Relaxed structures: NaTl3Cu4Te2O12

In NaTl3Cu4Te2O12, one Tl atom in 6 (site 2 of 2) was replaced by Zn, In or Pb. All runs used one cell of 44 atoms, in which the atoms and the lattice relaxed.

NaTl3Cu4Te2O12 (C2/m), spin-polarized, not the ground state, relaxed in r2SCAN:
{"group": "C2/m", "cell": {"a": 12.994, "b": 9.371, "c": 5.239, "beta": 104.78}, "sites": [["Cu", "8j", 0.2369, 0.1641, 0.259], ["Na", "2a", 0, 0, 0], ["O", "4i", 0.1117, 0, 0.4352], ["O", "4i", 0.1954, 0.5, 0.8665], ["O", "8j", 0.1416, 0.1506, 0.9059], ["O", "8j", 0.1979, 0.3565, 0.3519], ["Te", "4i", 0.2128, 0, 0.7638], ["Tl", "2b", 0, 0.5, 0], ["Tl", "4h", 0, 0.2505, 0.5]]}

NaTl3Cu4Te2O12 (C2/m), spin-polarized, not the ground state, relaxed in PBEsol:
{"group": "C2/m", "cell": {"a": 12.923, "b": 9.337, "c": 5.252, "beta": 105.17}, "sites": [["Cu", "8j", 0.2381, 0.1639, 0.2596], ["Na", "2a", 0, 0, 0], ["O", "4i", 0.1101, 0, 0.434], ["O", "4i", 0.1937, 0.5, 0.8614], ["O", "8j", 0.1421, 0.1522, 0.9067], ["O", "8j", 0.1955, 0.3551, 0.3518], ["Te", "4i", 0.2135, 0, 0.7628], ["Tl", "2b", 0, 0.5, 0], ["Tl", "4h", 0, 0.2504, 0.5]]}

Zn substituting for Tl (site 2 of 2) in NaTl3Cu4Te2O12 (C2/m), 1 in 6, spin-polarized, not the ground state, relaxed in r2SCAN:
{"group": "C2", "cell": {"a": 14.35, "b": 9.346, "c": 10.613, "beta": 119.91}, "sites": [["Cu", "4c", 0.2244, 0.1594, 0.3648], ["Cu", "4c", 0.2333, 0.8238, 0.36], ["Cu", "4c", 0.2404, 0.8192, 0.8656], ["Cu", "4c", 0.2458, 0.1569, 0.8674], ["Na", "4c", 0.0004, 0.9959, 0.7297], ["O", "4c", 0.1092, 0.0233, 0.1552], ["O", "4c", 0.1114, 0.8683, 0.9512], ["O", "4c", 0.1319, 0.1321, 0.4633], ["O", "4c", 0.1399, 0.9483, 0.6898], ["O", "4c", 0.1411, 0.834, 0.4473], ["O", "4c", 0.1624, 0.1743, 0.9694], ["O", "4c", 0.172, 0.3457, 0.2815], ["O", "4c", 0.1936, 0.6312, 0.2657], ["O", "4c", 0.1959, 0.6407, 0.7569], ["O", "4c", 0.2009, 0.4843, 0.0048], ["O", "4c", 0.2017, 0.4966, 0.5166], ["O", "4c", 0.2073, 0.3484, 0.7727], ["Te", "4c", 0.215, 0.0027, 0.0941], ["Te", "4c", 0.2191, 0.9807, 0.5927], ["Tl", "2a", 0, 0.2764, 0], ["Tl", "2b", 0, 0.3019, 0.5], ["Tl", "2b", 0, 0.7122, 0.5], ["Tl", "4c", 0.0106, 0.5424, 0.2313], ["Zn", "2a", 0, 0.8926, 0]]}

Zn substituting for Tl (site 2 of 2) in NaTl3Cu4Te2O12 (C2/m), 1 in 6, spin-polarized, not the ground state, relaxed in PBEsol:
{"group": "C2", "cell": {"a": 14.252, "b": 9.327, "c": 10.617, "beta": 119.67}, "sites": [["Cu", "4c", 0.2234, 0.1594, 0.3648], ["Cu", "4c", 0.2334, 0.8234, 0.361], ["Cu", "4c", 0.2405, 0.8197, 0.8661], ["Cu", "4c", 0.248, 0.1576, 0.8692], ["Na", "4c", 0.0005, 0.9948, 0.2712], ["O", "4c", 0.1078, 0.0264, 0.1544], ["O", "4c", 0.1123, 0.868, 0.952], ["O", "4c", 0.1315, 0.1337, 0.4645], ["O", "4c", 0.1406, 0.8332, 0.4479], ["O", "4c", 0.1409, 0.9468, 0.6934], ["O", "4c", 0.1654, 0.1779, 0.9713], ["O", "4c", 0.1689, 0.3451, 0.2812], ["O", "4c", 0.1911, 0.6327, 0.2639], ["O", "4c", 0.1947, 0.6432, 0.7542], ["O", "4c", 0.1986, 0.4853, 0.0054], ["O", "4c", 0.2016, 0.4964, 0.5188], ["O", "4c", 0.2056, 0.3469, 0.7705], ["Te", "4c", 0.2163, 0.003, 0.0957], ["Te", "4c", 0.2197, 0.9806, 0.5941], ["Tl", "2a", 0, 0.2746, 0], ["Tl", "2b", 0, 0.3047, 0.5], ["Tl", "2b", 0, 0.7095, 0.5], ["Tl", "4c", 0.0109, 0.5348, 0.2349], ["Zn", "2a", 0, 0.8933, 0]]}

In substituting for Tl (site 2 of 2) in NaTl3Cu4Te2O12 (C2/m), 1 in 6, spin-polarized, not the ground state, relaxed in r2SCAN:
{"group": "C2", "cell": {"a": 14.349, "b": 9.385, "c": 10.477, "beta": 118.86}, "sites": [["Cu", "4c", 0.2345, 0.1637, 0.8604], ["Cu", "4c", 0.235, 0.8341, 0.3526], ["Cu", "4c", 0.2362, 0.1615, 0.3582], ["Cu", "4c", 0.2375, 0.8329, 0.8575], ["In", "2b", 0, 0.7947, 0.5], ["Na", "4c", 0.0006, 0.0062, 0.2429], ["O", "4c", 0.1051, 0.9826, 0.6375], ["O", "4c", 0.1136, 0.9829, 0.1507], ["O", "4c", 0.1373, 0.1465, 0.9417], ["O", "4c", 0.1398, 0.1454, 0.4407], ["O", "4c", 0.1398, 0.8448, 0.4387], ["O", "4c", 0.1418, 0.8432, 0.9395], ["O", "4c", 0.1952, 0.354, 0.774], ["O", "4c", 0.1967, 0.4967, 0.5148], ["O", "4c", 0.1983, 0.4991, 0.0157], ["O", "4c", 0.1985, 0.3533, 0.2743], ["O", "4c", 0.2023, 0.6396, 0.7754], ["O", "4c", 0.2038, 0.6389, 0.2735], ["Te", "4c", 0.2104, 0.995, 0.08], ["Te", "4c", 0.213, 0.9957, 0.5808], ["Tl", "2a", 0, 0.2906, 0], ["Tl", "2a", 0, 0.7368, 0], ["Tl", "2b", 0, 0.26, 0.5], ["Tl", "4c", 0.0056, 0.5428, 0.72]]}

In substituting for Tl (site 2 of 2) in NaTl3Cu4Te2O12 (C2/m), 1 in 6, spin-polarized, not the ground state, relaxed in PBEsol:
{"group": "C2", "cell": {"a": 14.057, "b": 9.375, "c": 10.545, "beta": 118.7}, "sites": [["Cu", "4c", 0.2336, 0.8338, 0.3528], ["Cu", "4c", 0.2347, 0.1589, 0.3586], ["Cu", "4c", 0.2377, 0.1634, 0.8649], ["Cu", "4c", 0.2417, 0.8331, 0.8604], ["In", "2b", 0, 0.8111, 0.5], ["Na", "4c", 0.0019, 0.0118, 0.7606], ["O", "4c", 0.1044, 0.9816, 0.6429], ["O", "4c", 0.1134, 0.9763, 0.153], ["O", "4c", 0.1349, 0.837, 0.4426], ["O", "4c", 0.1365, 0.1419, 0.4412], ["O", "4c", 0.1393, 0.1471, 0.9476], ["O", "4c", 0.1436, 0.8431, 0.9407], ["O", "4c", 0.1903, 0.3506, 0.7722], ["O", "4c", 0.1916, 0.4994, 0.0119], ["O", "4c", 0.1939, 0.3509, 0.2726], ["O", "4c", 0.1967, 0.4925, 0.5161], ["O", "4c", 0.1988, 0.6416, 0.7703], ["O", "4c", 0.2008, 0.6401, 0.2717], ["Te", "4c", 0.2138, 0.9936, 0.0842], ["Te", "4c", 0.2143, 0.9951, 0.5842], ["Tl", "2a", 0, 0.2947, 0], ["Tl", "2a", 0, 0.7412, 0], ["Tl", "2b", 0, 0.273, 0.5], ["Tl", "4c", 0.0048, 0.5482, 0.7279]]}

Pb substituting for Tl (site 2 of 2) in NaTl3Cu4Te2O12 (C2/m), 1 in 6, spin-polarized, not the ground state, relaxed in r2SCAN:
{"group": "C2", "cell": {"a": 14.289, "b": 9.425, "c": 10.553, "beta": 119.63}, "sites": [["Cu", "4c", 0.2327, 0.1606, 0.8556], ["Cu", "4c", 0.2365, 0.8335, 0.8553], ["Cu", "4c", 0.239, 0.1658, 0.3628], ["Cu", "4c", 0.2394, 0.8364, 0.3587], ["Na", "4c", 0.0017, 0.007, 0.2565], ["O", "4c", 0.1049, 0.9747, 0.1381], ["O", "4c", 0.1124, 0.9973, 0.6455], ["O", "4c", 0.1352, 0.1448, 0.9394], ["O", "4c", 0.1353, 0.8472, 0.9337], ["O", "4c", 0.1417, 0.1492, 0.4422], ["O", "4c", 0.1431, 0.8507, 0.4409], ["O", "4c", 0.1922, 0.501, 0.51], ["O", "4c", 0.1956, 0.3557, 0.2725], ["O", "4c", 0.1968, 0.4978, 0.012], ["O", "4c", 0.1972, 0.3547, 0.7756], ["O", "4c", 0.1973, 0.6441, 0.2705], ["O", "4c", 0.205, 0.6386, 0.775], ["Pb", "2a", 0, 0.7813, 0], ["Te", "4c", 0.211, 0.9957, 0.0785], ["Te", "4c", 0.2155, 0.9998, 0.5834], ["Tl", "2a", 0, 0.2738, 0], ["Tl", "2b", 0, 0.2545, 0.5], ["Tl", "2b", 0, 0.7578, 0.5], ["Tl", "4c", 0.0032, 0.5117, 0.7436]]}

Pb substituting for Tl (site 2 of 2) in NaTl3Cu4Te2O12 (C2/m), 1 in 6, spin-polarized, not the ground state, relaxed in PBEsol:
{"group": "C2", "cell": {"a": 14.18, "b": 9.386, "c": 10.57, "beta": 119.62}, "sites": [["Cu", "4c", 0.2326, 0.1607, 0.8562], ["Cu", "4c", 0.237, 0.8336, 0.8559], ["Cu", "4c", 0.241, 0.8376, 0.3592], ["Cu", "4c", 0.2411, 0.1659, 0.3642], ["Na", "4c", 0.0029, 0.0076, 0.256], ["O", "4c", 0.1041, 0.9713, 0.1387], ["O", "4c", 0.1109, 0.9975, 0.6445], ["O", "4c", 0.1346, 0.1465, 0.9396], ["O", "4c", 0.1355, 0.845, 0.9332], ["O", "4c", 0.1431, 0.1507, 0.4428], ["O", "4c", 0.1449, 0.8491, 0.4423], ["O", "4c", 0.1893, 0.5012, 0.5101], ["O", "4c", 0.1931, 0.3538, 0.2692], ["O", "4c", 0.1939, 0.3538, 0.7736], ["O", "4c", 0.1952, 0.6465, 0.2672], ["O", "4c", 0.1961, 0.498, 0.0139], ["O", "4c", 0.2027, 0.6398, 0.7733], ["Pb", "2a", 0, 0.7753, 0], ["Te", "4c", 0.2107, 0.9953, 0.0789], ["Te", "4c", 0.2173, 0.0002, 0.5854], ["Tl", "2a", 0, 0.2806, 0], ["Tl", "2b", 0, 0.2517, 0.5], ["Tl", "2b", 0, 0.761, 0.5], ["Tl", "4c", 0.0068, 0.5113, 0.7404]]}
